Relaxed structures: FeCo4

The amount of Ni in FeCo4 was varied, by putting it in place of one Fe atom in cells of 30 and 20 atoms. In each cell the atoms and the lattice relaxed.

Ni substituting for Fe in FeCo4 (P-6m2), 16.7% Ni, spin-polarized, relaxed in PBEsol:
{"group": "P31m", "cell": {"a": 4.26, "c": 20.015}, "sites": [["Co", "1a", 0, 0, 0.1978], ["Co", "1a", 0, 0, 0.8027], ["Co", "1a", 0, 0, 0.9993], ["Co", "2b", "1/3", "2/3", 0.1979], ["Co", "2b", "1/3", "2/3", 0.8009], ["Co", "2b", "1/3", "2/3", 0.9998], ["Co", "3c", 0, 0.33, 0.5015], ["Co", "3c", 0, 0.3313, 0.7027], ["Co", "3c", 0, 0.3333, 0.0986], ["Co", "3c", 0, 0.3339, 0.2965], ["Co", "3c", 0, 0.3339, 0.9007], ["Fe", "1a", 0, 0, 0.3991], ["Fe", "2b", "1/3", "2/3", 0.3995], ["Fe", "2b", "1/3", "2/3", 0.6013], ["Ni", "1a", 0, 0, 0.6023]]}

Ni substituting for Fe in FeCo4 (P-6m2), 25% Ni, spin-polarized, relaxed in PBEsol:
20
Lattice="2.4517 0 0 -1.2258 2.1232 0 0 0 40.0243" pbc="T T T"
Co 0 1.415 1.975
Co 0 0 3.965
Co 0 1.415 5.943
Fe 0 0 8.003
Co 0 1.415 10.059
Ni 0 0 12.058
Co 0 1.415 14.063
Co 0 0 16.032
Co 0 1.415 18.029
Co 0 0 20.005
Co 0 1.415 21.989
Co 0 0 23.975
Co 0 1.415 25.952
Fe 0 0 27.998
Co 0 1.415 30.01
Fe 0 0 32.024
Co 0 1.415 34.072
Co 0 0 36.048
Co 0 1.415 38.036
Co 0 0 40.018

Ni substituting for Fe in FeCo4 (P-6m2), 25% Ni, spin-polarized, relaxed in HSE06 (doubtful):
20
Lattice="2.5518 0 0 -1.2759 2.2099 0 0 0 42.1399" pbc="T T T"
Co 0 0 0.085
Co 0 1.473 2.149
Co 0 0 4.261
Co 0 1.473 6.243
Fe 0 0 8.397
Co 0 1.473 10.618
Ni 0 0 12.709
Co 0 1.473 14.752
Co 0 0 16.733
Co 0 1.473 18.856
Co 0 0 20.827
Co 0 1.473 23.007
Co 0 0 25.175
Co 0 1.473 27.227
Fe 0 0 29.441
Co 0 1.473 31.667
Fe 0 0 33.905
Co 0 1.473 36.068
Co 0 0 38.047
Co 0 1.473 40.16
